Relaxed structures: HfZr

The crystal structure of HfZr at 3 GPa was changed from P-6m2 to CuPt type or CsCl type. The composition was held, and the atoms and the lattice relaxed at 3 GPa within each structure's symmetry.

HfZr (R-3m), at 3 GPa, relaxed in PBEsol (GPAW):
{"group": "R-3m", "cell": {"a": 3.113, "c": 15.245}, "sites": [["Hf", "3a", 0, 0, 0], ["Zr", "3b", 0, 0, 0.5]]}

HfZr (Pm-3m), at 3 GPa, relaxed in PBEsol (GPAW):
{"group": "Pm-3m", "cell": {"a": 3.473}, "sites": [["Hf", "1a", 0, 0, 0], ["Zr", "1b", 0.5, 0.5, 0.5]]}
